Mg4NSbCl2 (I-4m2)

This crystal was built from Mg4NPCl2 (I-4m2; itself made from Mg2NF by substitution) by replacing P by Sb.

How was it computed?
The geometry is from PBEsol (VASP, 520 eV cutoff) under symmetry constraints. Single-point runs followed with the hybrid HSE06@PBE (GPAW). Values from the machine-learned potential PET-OMAD-S follow a separate relaxation.

Computing times, on virtual CPUs of a shared server
Method | k-points | One run
PBEsol (VASP) | 6×6×6 | not given
r2SCAN+D3(BJ) (VASP) | 6×6×6 | not given
HSE06@PBE (GPAW) | 3×3×3 | 2.4 min on 4 CPUs
PET-OMAD-S | n/a | under 1 s on 1 CPU
One run is the wall time to compute the 8-atom cell from scratch, at fixed geometry with those k-points, plus any analysis of its bands, orbitals and charges, which differs between methods.

A machine-learned potential finds that this structure, once disturbed, distorts and gains at least 119 meV per atom.

What does the calculation predict?
Property | Method and value
Band gap (eV) | PBEsol gives 0.51, HSE06@PBE gives 1.33
Formation energy (eV/atom) | PBEsol gives −0.862, PET-OMAD-S gives −0.866
Volume per atom (Å³) | PBEsol gives 19.40, PET-OMAD-S gives 19.34
Harmonic-mean electron mass (m_e) | PBEsol gives 0.174

In PBEsol the gap is indirect; the valence edge is mainly Sb p.

What is known of its stability?
At 0 K, PET-OMAD-S finds it unstable, with imaginary vibration at the zone centre (down to 213i cm⁻¹).

Where are the atoms?
The crystal is tetragonal (I-4m2). Its primitive cell in JSON:
{"lattice_angstrom": [[0.0, -5.1084, 0.0], [-5.1084, 0.0, 0.0], [2.5542, -2.5542, -5.9486]], "species": ["N", "Mg", "Mg", "Mg", "Mg", "Sb", "Cl", "Cl"], "fractional": [[0.75, 0.75, 0.5], [0.2372, 0.7628, 0.5256], [0.92, 0.58, 0.1599], [0.58, 0.92, 0.8401], [0.7628, 0.2372, 0.4744], [0.0, 0.0, 0.0], [0.5, 0.5, 0.0], [0.25, 0.25, 0.5]]}